Tetragonal LuNi2Si3 from first principles

This crystal was modelled from ScNi2Si3 (I4/mmm) by replacing Sc by Lu.

How was it computed?
r2SCAN: meta-GGA DFT (VASP), gave the structure
PBEsol: plane-wave DFT (VASP), relaxed for itself
PET-OMat-S: machine-learned potential, relaxed for itself

Computing times, on virtual CPUs of a shared Intel Xeon server
Method | k-points | One run
r2SCAN (VASP) | 8×8×8 | 4 min on 8 CPUs
PBEsol (VASP) | 8×8×8 | 1.9 min on 6 CPUs
MS2 (VASP) | 8×8×8 | 6.2 min on 8 CPUs
MS1 (VASP) | 8×8×8 | 4.5 min on 8 CPUs
PET-OMat-S | n/a | under 1 s on 1 CPU
One run is the wall time to compute the 12-atom cell from scratch, at fixed geometry with those k-points, plus any analysis of its bands, orbitals and charges, which differs between methods.

The properties listed below are for a state with no moment on Ni. The density of states is a broadened average over interpolated bands, and can be 20% or more from the value at the Fermi level itself.

Where are the atoms?
The crystal is tetragonal (I4/mmm). Its primitive cell in POSCAR format:
LuNi2Si3
1.0
0 0 3.8476
-3.8476 0 0
1.9238 -11.7968 1.9238
Si Lu Ni
6 2 4
Direct
0.3044 0.6956 0.3912
0.6956 0.3044 0.6088
0.5501 0.9499 0.8998
0.4499 0.0501 0.1002
0.0501 0.4499 0.8998
0.9499 0.5501 0.1002
0.1508 0.8492 0.6983
0.8492 0.1508 0.3017
0.75 0.75 0.5
0.25 0.25 0.5
0.4013 0.5987 0.1973
0.5987 0.4013 0.8027

What is known of its stability?
At 0 K, PET-OMat-S finds no imaginary vibration in a supercell of 48 atoms.

What does the calculation predict?
Property | Method and value
Formation energy (eV/atom) | r2SCAN gives −0.699, PBEsol gives −0.760, PET-OMat-S gives −0.696
Volume per atom (Å³) | r2SCAN gives 14.55, PBEsol gives 14.37, PET-OMat-S gives 14.74
Bulk modulus (GPa) | PET-OMat-S gives 134
Density of states within 0.4 eV of E_F (states/eV per atom) | r2SCAN gives 0.44, PBEsol gives 0.47

It has no band gap in r2SCAN. The hybrid HSE06 in the program VASP has no result, as it failed a test of convergence.